Relaxed structures: MgCd3STe3

In MgCd3STe3, every Mg atom was replaced by Be or Zn. Each began in the structure of MgCd3STe3, and the atoms and the lattice relaxed within its symmetry.

MgCd3STe3 (P3m1), relaxed in LDA (CP2K):
{"group": "P3m1", "cell": {"a": 4.435, "c": 14.473}, "sites": [["Cd", "1a", 0, 0, 0.7562], ["Cd", "1c", "2/3", "1/3", 0.0211], ["Cd", "1c", "2/3", "1/3", 0.4927], ["Mg", "1a", 0, 0, 0.2286], ["S", "1c", "2/3", "1/3", 0.1947], ["Te", "1a", 0, 0, 0.4218], ["Te", "1a", 0, 0, 0.9492], ["Te", "1c", "2/3", "1/3", 0.6857]]}

BeCd3STe3 (P3m1), unstable to distortion according to a learned potential, relaxed in PBEsol (our DFT code):
{"group": "P3m1", "cell": {"a": 4.309, "c": 14.436}, "sites": [["Be", "1a", 0, 0, 0.2384], ["Cd", "1a", 0, 0, 0.7584], ["Cd", "1c", "2/3", "1/3", 0.0319], ["Cd", "1c", "2/3", "1/3", 0.4854], ["S", "1c", "2/3", "1/3", 0.2052], ["Te", "1a", 0, 0, 0.4042], ["Te", "1a", 0, 0, 0.9497], ["Te", "1c", "2/3", "1/3", 0.6767]]}

BeCd3STe3 (P3m1), unstable to distortion according to a learned potential, relaxed in r2SCAN (our DFT code):
{"group": "P3m1", "cell": {"a": 4.357, "c": 14.58}, "sites": [["Be", "1a", 0, 0, 0.2402], ["Cd", "1a", 0, 0, 0.7581], ["Cd", "1c", "2/3", "1/3", 0.0313], ["Cd", "1c", "2/3", "1/3", 0.4853], ["S", "1c", "2/3", "1/3", 0.2043], ["Te", "1a", 0, 0, 0.4047], ["Te", "1a", 0, 0, 0.9494], ["Te", "1c", "2/3", "1/3", 0.6766]]}

ZnCd3STe3 (P3m1), unstable to distortion according to a learned potential, relaxed in LDA (CP2K):
{"group": "P3m1", "cell": {"a": 4.353, "c": 14.475}, "sites": [["Cd", "1a", 0, 0, 0.7578], ["Cd", "1c", "2/3", "1/3", 0.0261], ["Cd", "1c", "2/3", "1/3", 0.4898], ["S", "1c", "2/3", "1/3", 0.1991], ["Te", "1a", 0, 0, 0.4137], ["Te", "1a", 0, 0, 0.9488], ["Te", "1c", "2/3", "1/3", 0.6812], ["Zn", "1a", 0, 0, 0.2335]]}
